Magnetic moments of Ag2VGeO5 (P4/nmm)

The starting structure is that of Li2TiGeO5 (P4/nmm), with Ti replaced by V, and Li replaced by Ag.

Method
VASP relaxed the atoms and the lattice in PBE+U, with PBE PAW potentials (O, V_pv, Ge_d, Ag), a 520 eV cutoff, Gaussian smearing of 0.05 eV, U = 3.25 eV on V d and 4×4×4 k-points along the computed cell's own vectors. r2SCAN was run once at that geometry, with no U, from the same starting spins. The spins are collinear and spin–orbit coupling is left out, so no moment has an orbital part. An atom's moment is the part within a sphere round it, so the atoms' moments needn't add up to the cell's. In a test, such moments on V to Ni lay typically 0.2 to 0.4 μB from measured ordered moments. In a test, a search of spin orders like the one below ended with antiparallel spins for three in four known antiferromagnets, and with parallel ones for seven in eight ferromagnets.

Computing times, on virtual CPUs of a shared server
Method | k-points | Work | Runs | Total CPU time
PBE+U (VASP) | 4×4×4 | 1 cell of 18 atoms, relaxed | 3 | 45 min
r2SCAN (VASP) | 4×4×4 | 1 cell of 18 atoms, fixed geometry | 1 | 41 min
A total includes any relaxation, mostly from another method's geometry, and further runs for band edges, spin states, other properties or references, whose cells and meshes can differ.

The PBE+U formation energy is against the pure elements, each relaxed by the same method but with no U on V. It includes the fitted corrections of Wang et al. (2021) that the Materials Project uses: −0.687 eV for each O and −1.700 eV for each V. In a test on known compounds, such values lay typically 0.05 eV per atom from measured enthalpies, and over 0.18 in one case of ten. It doesn't show whether the crystal is stable against other compounds.

Structure
The crystal is tetragonal, P4/nmm (No. 129, origin choice 1), with a = 6.703 Å, c = 5.566 Å. These and the sites are of the conventional cell, and the computed one has 18 atoms.

Element | Site | Position | Spin moment in PBE+U (μB) | Spin moment in r2SCAN (μB)
O | 8i | 0, 0.2158, 0.1864 | 0.00 | 0.00
O | 2c | 1/2, 0, 0.2292 | −0.10 | −0.12
V | 2c | 0, 1/2, 0.0703 | 1.07 | 1.04
Ge | 2a | 0, 0, 0 | 0.00 | 0.00
Ag | 4e | 1/4, 1/4, 1/2 | 0.00 | 0.00

Results
Property | Method and value
Net spin moment of the 18-atom cell | PBE+U gives 2.00 μB, r2SCAN gives 2.00 μB
Formation energy | PBE+U gives −1.597 eV/atom
Volume | PBE+U gives 13.89 Å³ per atom

In PBE+U the state given has parallel spins, and a gap at the computed k-points. Its spins started with sizes of 3 μB on V. The crystal was first relaxed from a start with parallel spins, and one other pattern of signs was then tried at that geometry. The first state is the one given. The other had antiparallel spins that cancel, and lay 1 meV per atom of V above it. So small a difference leaves the true order open. The relaxation kept the symmetry of the atoms and their starting spins. Any distortions of under 0.02 Å were then averaged out.